Relaxed structures: Sc5AlN6

The amount of C in Sc5AlN6 was varied, by putting it in place of one N atom (next to 1 Al and 5 Sc) in cells of 24 and 12 atoms. In each cell the atoms and the lattice relaxed.

C substituting for N (next to 1 Al and 5 Sc) in Sc5AlN6 (C2/m), 8.33% C, relaxed in PBE (VASP):
24
Lattice="-0.0003 6.3168 0.0012 1.8183 3.1573 -5.1687 -8.2058 -1.5788 -0.0084" pbc="T T T"
N 0.318 4.736 -4.694
C 0.316 7.895 -4.698
Sc -1.216 3.168 -4.291
Sc -1.216 6.305 -4.29
N -2.762 1.578 -3.864
N -2.756 4.738 -3.873
Sc -4.295 3.154 -3.44
Sc -4.302 6.319 -3.443
N -5.86 1.592 -2.99
N -5.859 4.724 -2.988
Al 0.904 4.739 -2.587
Al 0.903 7.896 -2.603
N -0.51 3.163 -2.176
N -0.511 6.311 -2.175
Sc -2.095 1.579 -1.722
Sc -2.099 4.738 -1.724
N -3.646 3.15 -1.311
N -3.648 6.325 -1.312
Sc -5.189 1.582 -0.888
Sc -5.182 4.735 -0.879
N -6.699 -0.001 -0.487
N -6.691 3.159 -0.474
Sc -8.187 -1.568 -0.018
Sc -8.187 1.569 -0.016

C substituting for N (next to 1 Al and 5 Sc) in Sc5AlN6 (C2/m), 16.7% C, relaxed in PBE (VASP):
12
Lattice="0 3.156 0 -1.8326 0 5.2008 8.2507 -1.578 0.0014" pbc="T T T"
C 6.747 0 0.49
Sc 5.154 1.578 0.901
N 3.642 0 1.314
Sc 2.087 1.578 1.751
N 0.549 0 2.203
Al 7.322 0 2.573
N 5.902 1.578 3.019
Sc 4.31 0 3.478
N 2.741 1.578 3.887
Sc 1.215 0 4.308
N -0.304 1.578 4.725
Sc -1.771 0 5.164
